Relaxed structures: FeCo2Pt

One point defect at a time was put into FeCo2Pt: Co vacancy; Fe-on-Pt antisite; Co-on-Pt antisite. The perfect cell has 32 atoms. Its lattice was held, and the atoms relaxed.

A neutral Co vacancy in FeCo2Pt (Pmmm), 32-atom cell, spin-polarized, relaxed in PBEsol:
{"group": "Fmm2", "cell": {"a": 10.468, "b": 14.046, "c": 10.404}, "sites": [["Co", "4a", 0, 0, 0.1156], ["Co", "4a", 0, 0, 0.6229], ["Co", "4a", 0, 0, 0.8824], ["Co", "8b", 0.25, 0.25, 0.1144], ["Co", "8b", 0.25, 0.25, 0.3881], ["Co", "8c", 0, 0.2472, 0.3863], ["Co", "8c", 0, 0.2499, 0.6121], ["Co", "8d", 0.2462, 0, 0.881], ["Co", "8d", 0.2492, 0, 0.6185], ["Fe", "16e", 0.1238, 0.1181, 0.4977], ["Fe", "16e", 0.1254, 0.1235, 0.9997], ["Pt", "16e", 0.1246, 0.1242, 0.251], ["Pt", "16e", 0.125, 0.1276, 0.75]]}

A neutral Fe-on-Pt antisite in FeCo2Pt (Pmmm), 32-atom cell, spin-polarized, relaxed in PBEsol:
{"group": "Fmmm", "cell": {"a": 10.404, "b": 10.468, "c": 14.046}, "sites": [["Co", "32p", 0.1315, 0.1224, 0.1235], ["Co", "32p", 0.1345, 0.1252, 0.3754], ["Fe", "4a", 0, 0, 0], ["Fe", "8d", 0.25, 0, 0.25], ["Fe", "8e", 0.25, 0.25, 0], ["Fe", "8f", 0.25, 0.25, 0.25], ["Fe", "8g", 0.2495, 0, 0], ["Pt", "4b", 0, 0, 0.5], ["Pt", "8c", 0, 0.25, 0.25], ["Pt", "8h", 0, 0.2463, 0], ["Pt", "8i", 0, 0, 0.2502]]}

A neutral Co-on-Pt antisite in FeCo2Pt (Pmmm), 32-atom cell, spin-polarized, relaxed in PBEsol:
{"group": "Fmmm", "cell": {"a": 10.404, "b": 10.468, "c": 14.046}, "sites": [["Co", "4a", 0, 0, 0], ["Co", "32p", 0.1306, 0.1215, 0.1232], ["Co", "32p", 0.1354, 0.1255, 0.3756], ["Fe", "8d", 0.25, 0, 0.25], ["Fe", "8e", 0.25, 0.25, 0], ["Fe", "8f", 0.25, 0.25, 0.25], ["Fe", "8g", 0.2468, 0, 0], ["Pt", "4b", 0, 0, 0.5], ["Pt", "8c", 0, 0.25, 0.25], ["Pt", "8h", 0, 0.2452, 0], ["Pt", "8i", 0, 0, 0.2514]]}
